Relaxed structures: VSe2

Sheets with different numbers of (0001) layers were taken from layered VSe2, stacked as in the bulk. Each sheet stands free in vacuum, and its atoms and in-plane lattice relaxed.

A sheet of VSe2 (P-3m1), 4 layers, spin-polarized, not the ground state, relaxed in PBE+D3(BJ):
12
Lattice="3.2906 0 0 -1.6453 2.8498 0 0 0 34.1285" pbc="T T F"
Se 0 1.9 6.491
V 0 0 8.086
Se 1.645 0.95 9.652
Se 0 1.9 12.495
V 0 0 14.07
Se 1.645 0.95 15.644
Se 0 1.9 18.485
V 0 0 20.058
Se 1.645 0.95 21.634
Se 0 1.9 24.477
V 0 0 26.043
Se 1.645 0.95 27.638
